Relaxed structures: MgSiO3

Biaxial strain was applied to MgSiO3 in the (100) plane. Positive strain is tensile. Indices refer to the conventional cell of the ordered crystal (Cm). The atoms and the rest of the lattice relaxed, so that the only stress is the imposed one.

MgSiO3 (Cm), -1.5% biaxial strain in the (100) plane, relaxed in PBEsol (VASP):
{"group": "Cm", "cell": {"a": 12.645, "b": 2.77, "c": 5.897, "beta": 103.2}, "sites": [["Mg", "2a", 0.1001, 0, 0.7965], ["Mg", "2a", 0.3558, 0, 0.7033], ["O", "2a", 0.0042, 0.5, 0.735], ["O", "2a", 0.1551, 0, 0.143], ["O", "2a", 0.1816, 0, 0.536], ["O", "2a", 0.3223, 0.5, 0.3893], ["O", "2a", 0.325, 0.5, 0.9302], ["O", "2a", 0.4743, 0, 0.2429], ["Si", "2a", 0.1818, 0.5, 0.332], ["Si", "2a", 0.3997, 0.5, 0.1917]]}

MgSiO3 (Cm), -0.75% biaxial strain in the (100) plane, relaxed in PBEsol (VASP):
{"group": "Cm", "cell": {"a": 12.42, "b": 2.791, "c": 5.942, "beta": 104.11}, "sites": [["Mg", "2a", 0.1449, 0.5, 0.2953], ["Mg", "2a", 0.3973, 0.5, 0.203], ["O", "2a", 0.0227, 0.5, 0.7543], ["O", "2a", 0.1751, 0, 0.0682], ["O", "2a", 0.1777, 0, 0.6117], ["O", "2a", 0.3193, 0.5, 0.4667], ["O", "2a", 0.3472, 0.5, 0.8578], ["O", "2a", 0.4944, 0, 0.2673], ["Si", "2a", 0.0995, 0, 0.8048], ["Si", "2a", 0.3219, 0, 0.6708]]}

MgSiO3 (Cm), +0.75% biaxial strain in the (100) plane, relaxed in PBEsol (VASP):
{"group": "Cm", "cell": {"a": 12.013, "b": 2.834, "c": 6.032, "beta": 105.63}, "sites": [["Mg", "2a", 0.109, 0, 0.8006], ["Mg", "2a", 0.3546, 0, 0.7047], ["O", "2a", 0.0096, 0.5, 0.7314], ["O", "2a", 0.1481, 0, 0.1416], ["O", "2a", 0.1788, 0, 0.5291], ["O", "2a", 0.3219, 0.5, 0.3851], ["O", "2a", 0.3245, 0.5, 0.9331], ["O", "2a", 0.4824, 0, 0.2509], ["Si", "2a", 0.17, 0.5, 0.3245], ["Si", "2a", 0.4013, 0.5, 0.1991]]}

MgSiO3 (Cm), +1.5% biaxial strain in the (100) plane, relaxed in PBEsol (VASP):
{"group": "Cm", "cell": {"a": 11.894, "b": 2.855, "c": 6.077, "beta": 106.16}, "sites": [["Mg", "2a", 0.1111, 0, 0.8023], ["Mg", "2a", 0.3548, 0, 0.7051], ["O", "2a", 0.0113, 0.5, 0.7317], ["O", "2a", 0.1462, 0, 0.1418], ["O", "2a", 0.1784, 0, 0.5279], ["O", "2a", 0.3218, 0.5, 0.3834], ["O", "2a", 0.3243, 0.5, 0.9332], ["O", "2a", 0.4833, 0, 0.2521], ["Si", "2a", 0.1677, 0.5, 0.3231], ["Si", "2a", 0.4012, 0.5, 0.1995]]}

MgSiO3 (Cm), +1.5% biaxial strain in the (100) plane, other dimensions held, relaxed in PBEsol (VASP):
{"group": "Cm", "cell": {"a": 12.192, "b": 2.855, "c": 6.077, "beta": 105.2}, "sites": [["Mg", "2a", 0.1061, 0, 0.7993], ["Mg", "2a", 0.3552, 0, 0.7082], ["O", "2a", 0.0087, 0.5, 0.7328], ["O", "2a", 0.1488, 0, 0.1435], ["O", "2a", 0.1804, 0, 0.53], ["O", "2a", 0.3216, 0.5, 0.3824], ["O", "2a", 0.3259, 0.5, 0.9328], ["O", "2a", 0.4787, 0, 0.2483], ["Si", "2a", 0.1737, 0.5, 0.326], ["Si", "2a", 0.4007, 0.5, 0.1967]]}
